Relaxed structures: Na2YAuCl6

In Na2YAuCl6, every Cl atom was replaced by F, Br or I. Each began in the structure of Na2YAuCl6, and the atoms and the lattice relaxed within its symmetry.

Na2YAuCl6 (Fm-3m), unstable to distortion according to a learned potential, relaxed in revPBE (SIESTA):
{"group": "Fm-3m", "cell": {"a": 10.69}, "sites": [["Au", "4b", 0, 0, 0.5], ["Cl", "24e", 0, 0, 0.2449], ["Na", "8c", 0.25, 0.25, 0.25], ["Y", "4a", 0, 0, 0]]}

Na2YAuF6 (Fm-3m), unstable to distortion according to a learned potential, relaxed in revPBE (SIESTA):
{"group": "Fm-3m", "cell": {"a": 9.26}, "sites": [["Au", "4b", 0, 0, 0.5], ["F", "24e", 0, 0, 0.2331], ["Na", "8c", 0.25, 0.25, 0.25], ["Y", "4a", 0, 0, 0]]}

Na2YAuBr6 (Fm-3m), unstable to distortion according to a learned potential, relaxed in PBE (GPAW):
{"group": "Fm-3m", "cell": {"a": 11.214}, "sites": [["Au", "4b", 0, 0, 0.5], ["Br", "24e", 0, 0, 0.2476], ["Na", "8c", 0.25, 0.25, 0.25], ["Y", "4a", 0, 0, 0]]}

Na2YAuBr6 (Fm-3m), unstable to distortion according to a learned potential, relaxed in revPBE (SIESTA):
{"group": "Fm-3m", "cell": {"a": 11.229}, "sites": [["Au", "4b", 0, 0, 0.5], ["Br", "24e", 0, 0, 0.2473], ["Na", "8c", 0.25, 0.25, 0.25], ["Y", "4a", 0, 0, 0]]}

Na2YAuI6 (Fm-3m), unstable to distortion according to a learned potential, relaxed in PBE (GPAW):
{"group": "Fm-3m", "cell": {"a": 12.021}, "sites": [["Au", "4b", 0, 0, 0.5], ["I", "24e", 0, 0, 0.2506], ["Na", "8c", 0.25, 0.25, 0.25], ["Y", "4a", 0, 0, 0]]}

Na2YAuI6 (Fm-3m), unstable to distortion according to a learned potential, relaxed in revPBE (SIESTA):
{"group": "Fm-3m", "cell": {"a": 12.026}, "sites": [["Au", "4b", 0, 0, 0.5], ["I", "24e", 0, 0, 0.2505], ["Na", "8c", 0.25, 0.25, 0.25], ["Y", "4a", 0, 0, 0]]}

Na2YAuBr6 (Fm-3m), held on the lattice of Na2YAuCl6, relaxed in PBE (GPAW):
{"group": "Fm-3m", "cell": {"a": 10.652}, "sites": [["Au", "4b", 0, 0, 0.5], ["Br", "24e", 0, 0, 0.2501], ["Na", "8c", 0.25, 0.25, 0.25], ["Y", "4a", 0, 0, 0]]}

Na2YAuBr6 (Fm-3m), held on the lattice of Na2YAuCl6, relaxed in revPBE (SIESTA):
{"group": "Fm-3m", "cell": {"a": 10.691}, "sites": [["Au", "4b", 0, 0, 0.5], ["Br", "24e", 0, 0, 0.2496], ["Na", "8c", 0.25, 0.25, 0.25], ["Y", "4a", 0, 0, 0]]}
